Relaxed structures: CaSi2

In CaSi2, every Ca atom was replaced by Li, Mg, Sr or Ba. Each began in the structure of CaSi2, and the atoms and the lattice relaxed within its symmetry.

CaSi2 (P-3m1), relaxed in WC (SIESTA):
{"group": "P-3m1", "cell": {"a": 3.889, "c": 4.825}, "sites": [["Ca", "1a", 0, 0, 0], ["Si", "2d", "1/3", "2/3", 0.4126]]}

LiSi2 (P-3m1), unstable to distortion according to a learned potential, relaxed in PBEsol (GPAW) (doubtful):
{"group": "P-3m1", "cell": {"a": 3.795, "c": 4.326}, "sites": [["Li", "1a", 0, 0, 0], ["Si", "2d", "1/3", "2/3", 0.4074]]}

LiSi2 (P-3m1), unstable to distortion according to a learned potential, relaxed in WC (SIESTA):
{"group": "P-3m1", "cell": {"a": 3.811, "c": 4.361}, "sites": [["Li", "1a", 0, 0, 0], ["Si", "2d", "1/3", "2/3", 0.4062]]}

MgSi2 (P-3m1), relaxed in PBEsol (GPAW) (doubtful):
{"group": "P-3m1", "cell": {"a": 3.687, "c": 4.851}, "sites": [["Mg", "1a", 0, 0, 0], ["Si", "2d", "1/3", "2/3", 0.3968]]}

MgSi2 (P-3m1), relaxed in PBE (VASP):
{"group": "P-3m1", "cell": {"a": 3.706, "c": 4.899}, "sites": [["Mg", "1a", 0, 0, 0], ["Si", "2d", "1/3", "2/3", 0.3982]]}

MgSi2 (P-3m1), relaxed in WC (SIESTA):
{"group": "P-3m1", "cell": {"a": 3.704, "c": 4.893}, "sites": [["Mg", "1a", 0, 0, 0], ["Si", "2d", "1/3", "2/3", 0.3974]]}

SrSi2 (P-3m1), relaxed in WC (SIESTA):
{"group": "P-3m1", "cell": {"a": 3.981, "c": 5.048}, "sites": [["Si", "2d", "1/3", "2/3", 0.422], ["Sr", "1a", 0, 0, 0]]}

BaSi2 (P-3m1), relaxed in PBEsol (GPAW):
{"group": "P-3m1", "cell": {"a": 4.049, "c": 5.206}, "sites": [["Ba", "1a", 0, 0, 0], ["Si", "2d", "1/3", "2/3", 0.4429]]}

BaSi2 (P-3m1), held on the lattice of CaSi2, relaxed in PBEsol (GPAW):
{"group": "P-3m1", "cell": {"a": 3.88, "c": 4.817}, "sites": [["Ba", "1a", 0, 0, 0], ["Si", "2d", "1/3", "2/3", 0.4567]]}

BaSi2 (P-3m1), held on the lattice of CaSi2, relaxed in PBE (VASP):
{"group": "P-3m1", "cell": {"a": 3.891, "c": 4.943}, "sites": [["Ba", "1a", 0, 0, 0], ["Si", "2d", "1/3", "2/3", 0.4482]]}

BaSi2 (P-3m1), held on the lattice of CaSi2, relaxed in WC (SIESTA):
{"group": "P-3m1", "cell": {"a": 3.89, "c": 4.823}, "sites": [["Ba", "1a", 0, 0, 0], ["Si", "2d", "1/3", "2/3", 0.4498]]}
